Relaxed structures: TlSbTe2

Hydrostatic pressure was applied to TlSbTe2. The atoms and the lattice relaxed at each pressure.

TlSbTe2 (R-3m), relaxed in r2SCAN (VASP):
{"group": "R-3m", "cell": {"a": 4.467, "c": 23.74}, "sites": [["Sb", "3b", 0, 0, 0.5], ["Te", "6c", 0, 0, 0.2391], ["Tl", "3a", 0, 0, 0]]}

TlSbTe2 (R-3m), relaxed in mBEEF (VASP):
{"group": "R-3m", "cell": {"a": 4.456, "c": 23.515}, "sites": [["Sb", "3b", 0, 0, 0.5], ["Te", "6c", 0, 0, 0.2387], ["Tl", "3a", 0, 0, 0]]}

TlSbTe2 (R-3m), at 1.5 GPa, relaxed in r2SCAN (VASP):
{"group": "R-3m", "cell": {"a": 4.419, "c": 23.262}, "sites": [["Sb", "3b", 0, 0, 0.5], ["Te", "6c", 0, 0, 0.2406], ["Tl", "3a", 0, 0, 0]]}

TlSbTe2 (R-3m), at 1.5 GPa, relaxed in PBEsol (VASP):
{"group": "R-3m", "cell": {"a": 4.376, "c": 22.579}, "sites": [["Sb", "3b", 0, 0, 0.5], ["Te", "6c", 0, 0, 0.2424], ["Tl", "3a", 0, 0, 0]]}

TlSbTe2 (R-3m), at 1.5 GPa, relaxed in mBEEF (VASP):
{"group": "R-3m", "cell": {"a": 4.404, "c": 22.934}, "sites": [["Sb", "3b", 0, 0, 0.5], ["Te", "6c", 0, 0, 0.2406], ["Tl", "3a", 0, 0, 0]]}

TlSbTe2 (R-3m), at 3 GPa, relaxed in r2SCAN (VASP):
{"group": "R-3m", "cell": {"a": 4.379, "c": 22.878}, "sites": [["Sb", "3b", 0, 0, 0.5], ["Te", "6c", 0, 0, 0.2417], ["Tl", "3a", 0, 0, 0]]}

TlSbTe2 (R-3m), at 3 GPa, relaxed in PBEsol (VASP):
{"group": "R-3m", "cell": {"a": 4.34, "c": 22.256}, "sites": [["Sb", "3b", 0, 0, 0.5], ["Te", "6c", 0, 0, 0.2434], ["Tl", "3a", 0, 0, 0]]}

TlSbTe2 (R-3m), at 3 GPa, relaxed in mBEEF (VASP):
{"group": "R-3m", "cell": {"a": 4.362, "c": 22.465}, "sites": [["Sb", "3b", 0, 0, 0.5], ["Te", "6c", 0, 0, 0.2421], ["Tl", "3a", 0, 0, 0]]}

TlSbTe2 (R-3m), at 4.5 GPa, relaxed in r2SCAN (VASP):
{"group": "R-3m", "cell": {"a": 4.346, "c": 22.534}, "sites": [["Sb", "3b", 0, 0, 0.5], ["Te", "6c", 0, 0, 0.2427], ["Tl", "3a", 0, 0, 0]]}

TlSbTe2 (R-3m), at 4.5 GPa, relaxed in PBEsol (VASP):
{"group": "R-3m", "cell": {"a": 4.308, "c": 21.985}, "sites": [["Sb", "3b", 0, 0, 0.5], ["Te", "6c", 0, 0, 0.2442], ["Tl", "3a", 0, 0, 0]]}

TlSbTe2 (R-3m), at 4.5 GPa, relaxed in mBEEF (VASP):
{"group": "R-3m", "cell": {"a": 4.325, "c": 22.125}, "sites": [["Sb", "3b", 0, 0, 0.5], ["Te", "6c", 0, 0, 0.2432], ["Tl", "3a", 0, 0, 0]]}
